Crystal record: ScAg2BiS4 (P2/m)

The starting structure is a calculated one from the Alexandria database (agm004860077).

Method
We optimised the atoms and lattice with plane-wave r2SCAN in VASP, keeping the symmetry. For comparison we relaxed it with the hybrid HSE06 (VASP).

Computing times, on virtual CPUs of a shared Intel Xeon server
Method | k-points | One run
r2SCAN (VASP) | 4×7×4 | not given
SCAN (GPAW) | 4×7×4 | 3.3 min on 6 CPUs
HSE06 (VASP) | 2×3×2 | not given
PBE0 (VASP) | 2×4×2 | not given
One run is the wall time to compute the 8-atom cell from scratch, at fixed geometry with those k-points, plus any analysis of its bands, orbitals and charges, which differs between methods. Semilocal runs correct the energies, forces and stresses of HSE06 (VASP) for a coarse k-mesh, and a single run's time leaves them out.

A machine-learned potential finds that this structure, once disturbed, distorts and gains at least 45 meV per atom. Spin-orbit coupling is left out of the properties listed below, though the crystal holds Bi. The formation energy's elemental references include the S8 molecule. Optical values are for the mean permittivity over polarisations, from direct transitions, broadened by 0.1 eV or more, and lack excitons, local fields and phonons. They have a k-mesh of their own (6×12×6), which can leave them a few per cent off. For HSE06 they come from its own bands, often on a coarser mesh. The onset of absorption is not the band gap. In tests on known crystals, it was typically 23% too low in PBEsol and 8% too low in r2SCAN, but 9% too high with the hybrid HSE06. The HSE06 k-mesh is coarse, which can put its gap about 0.1 eV off.

Properties
Property | Method and value
Band gap (eV) | r2SCAN gives 1.10, HSE06 gives 1.63
Formation energy (eV/atom) | r2SCAN gives −0.840, HSE06 gives −0.798
Volume per atom (Å³) | r2SCAN gives 20.91, HSE06 gives 21.03
Onset of strong absorption (10 per μm), in eV | r2SCAN gives 2.06, HSE06 gives 2.65

In r2SCAN the gap is indirect; the valence edge is mainly S p and Ag d; the conduction edge is mainly Ag s and Bi p. PBE0 typically makes a semiconductor's gap 0.5 eV too wide. The hybrid PBE0 in the program VASP disagrees on the band gap, giving 2.19 eV. PBEsol in the program VASP disagrees on the band gap, giving 0.56 eV.

Stability
At 0 K, PBEsol in the program VASP finds no imaginary vibration at the zone centre.

Structure
The crystal is monoclinic (P2/m). Its primitive cell in JSON:
{"lattice_angstrom": [[6.7139, 0.0, 0.0345], [0.0, 3.8907, 0.0], [-2.4588, 0.0, 6.3926]], "species": ["S", "S", "S", "S", "Sc", "Ag", "Ag", "Bi"], "fractional": [[0.2553, 0.0, 0.7276], [0.7447, 0.0, 0.2724], [0.2661, 0.5, 0.2657], [0.7339, 0.5, 0.7343], [0.5, 0.0, 0.5], [0.0, 0.0, 0.0], [0.0, 0.5, 0.5], [0.5, 0.5, 0.0]]}